Crystal record: Sb3GaSe2S2Te2 (Cm)

Sb3GaSe2S2Te2 was derived from Sb3GaSe4Te2 (Cm; itself made from Sb2Se2Te by substitution) by replacing 50% of the Se by S in an ordered pattern.

How was it computed?
Structure relaxed by r2SCAN+D3(BJ) in the program VASP. Also run on that structure: the hybrid HSE06 (VASP). Relaxed separately: rev-vdW-DF2 (VASP).

Computing times, on virtual CPUs of a shared Intel Xeon server
Method | k-points | One run
r2SCAN+D3(BJ) (VASP) | 7×4×7 | not given
r2SCAN+D3(BJ) (GPAW) | 7×4×7 | 20 min on 8 CPUs
rev-vdW-DF2 (VASP) | 7×4×7 | not given
r2SCAN+D4 (VASP) | 7×4×7 | not given
HSE06 (VASP) | 4×2×4 | not given
One run is the wall time to compute the 10-atom cell from scratch, at fixed geometry with those k-points, plus any analysis of its bands, orbitals and charges, which differs between methods.

A machine-learned potential finds that this structure, once disturbed, distorts and gains at least 9 meV per atom. Spin-orbit coupling is left out of the properties listed below, though the crystal holds Te. The formation energy's elemental references include the S8 molecule.

Where are the atoms?
data_Sb3GaSe2S2Te2
_symmetry_space_group_name_H-M 'Cm'
_symmetry_Int_Tables_number 8
_cell_length_a 18.825
_cell_length_b 3.966
_cell_length_c 7.325
_cell_angle_alpha 90
_cell_angle_beta 94.55
_cell_angle_gamma 90
loop_
_atom_site_label
_atom_site_fract_x
_atom_site_fract_y
_atom_site_fract_z
Ga1 0.5927 0 0.2027
S1 0.0128 0 0.0544
Se1 0.3361 0 0.0888
Se2 0.5084 0 0.4611
S2 0.8452 0 0.6542
Sb1 0.9187 0 0.284
Sb2 0.4135 0 0.8045
Sb3 0.0997 0 0.6922
Te1 0.18 0 0.3774
Te2 0.6802 0 0.9098

What does the calculation predict?
Property | Method and value
Band gap (eV) | r2SCAN+D3(BJ) gives 0.53, HSE06 gives 0.81, rev-vdW-DF2 gives 0.17
Formation energy (eV/atom) | r2SCAN+D3(BJ) gives −0.269, rev-vdW-DF2 gives −0.254
Volume per atom (Å³) | r2SCAN+D3(BJ) gives 27.26, rev-vdW-DF2 gives 27.15
Harmonic-mean electron mass (m_e) | r2SCAN+D3(BJ) gives 0.358

In r2SCAN+D3(BJ) the gap is indirect.